Relaxed structures: Rb3CoH6

One point defect at a time was put into Rb3CoH6: Co vacancy; Rb vacancy (12-fold site); Rb interstitial. The perfect cell has 40 atoms. Its lattice was held, and the atoms relaxed.

A neutral Co vacancy in Rb3CoH6 (Fm-3m), 40-atom cell, relaxed in PBEsol:
39
Lattice="8.4182 0 0 0 -8.4182 0 0 0 -8.4182" pbc="T T T"
H 8.291 -5.838 -8.4
H 4.212 -1.644 -8.404
Rb 8.206 -0.187 -8.387
Co 4.155 -0.085 -8.414
H 5.696 -0.038 -8.402
H 8.331 -4.222 -6.853
H 4.16 -0.066 -6.841
Rb 1.895 -6.53 -6.611
Rb 2.049 -2.012 -6.461
Rb 6.394 -6.306 -6.392
Rb 6.237 -2.161 -6.246
H 8.35 -0.047 -5.767
H 3.648 -4.471 -5.748
H 3.863 -3.151 -4.713
H 3.957 -2.446 -4.312
Rb 4.107 -7.64 -4.176
H 8.356 -6.893 -4.194
Rb 0.903 -4.316 -4.229
H 8.363 -1.633 -4.229
H 1.522 -0.069 -4.212
H 6.787 -0.056 -4.207
Co 8.364 -0.054 -4.207
H 6.046 -4.412 -4.094
H 5.308 -4.545 -3.793
H 3.822 -4.901 -2.813
H 8.351 -0.084 -2.639
Rb 6.317 -2.157 -2.176
Rb 6.422 -6.369 -1.99
Rb 2.055 -2.005 -2.004
Rb 1.848 -6.57 -1.806
H 8.353 -4.268 -1.589
H 4.181 -0.103 -1.566
Rb 4.114 -4.305 -0.079
H 4.137 -6.952 -0.012
H 1.472 -4.281 0.001
Co 8.337 -4.259 -0.011
H 6.777 -4.203 -0.018
H 8.382 -2.713 -0.036
H 2.574 -0.125 -0.006

A neutral Rb vacancy (12-fold site) in Rb3CoH6 (Fm-3m), 40-atom cell, spin-polarized, relaxed in PBEsol:
{"group": "P-43m", "cell": {"a": 8.418}, "sites": [["Co", "4e", 0.2411, 0.2411, 0.7589], ["H", "12i", 0.0563, 0.245, 0.755], ["H", "12i", 0.2396, 0.2396, 0.5764], ["Rb", "1a", 0, 0, 0], ["Rb", "3c", 0, 0.5, 0.5], ["Rb", "3d", 0, 0, 0.5], ["Rb", "4e", 0.272, 0.272, 0.272]]}

A neutral Rb interstitial in Rb3CoH6 (Fm-3m), 40-atom cell, relaxed in PBEsol:
{"group": "Cmmm", "cell": {"a": 11.905, "b": 11.905, "c": 8.418}, "sites": [["Co", "4h", 0.2396, 0.5, 0.5], ["Co", "4i", 0, 0.2487, 0], ["H", "8n", 0, 0.2464, 0.1861], ["H", "8o", 0.245, 0.5, 0.3149], ["H", "8p", 0.0903, 0.3418, 0], ["H", "8p", 0.0983, 0.1597, 0], ["H", "8q", 0.1464, 0.412, 0.5], ["H", "8q", 0.18, 0.1045, 0.5], ["Rb", "2d", 0, 0, 0.5], ["Rb", "4g", 0.2347, 0.5, 0], ["Rb", "4j", 0, 0.2665, 0.5], ["Rb", "4k", 0, 0, 0.1714], ["Rb", "4l", 0, 0.5, 0.2463], ["Rb", "8m", 0.25, 0.25, 0.2478]]}
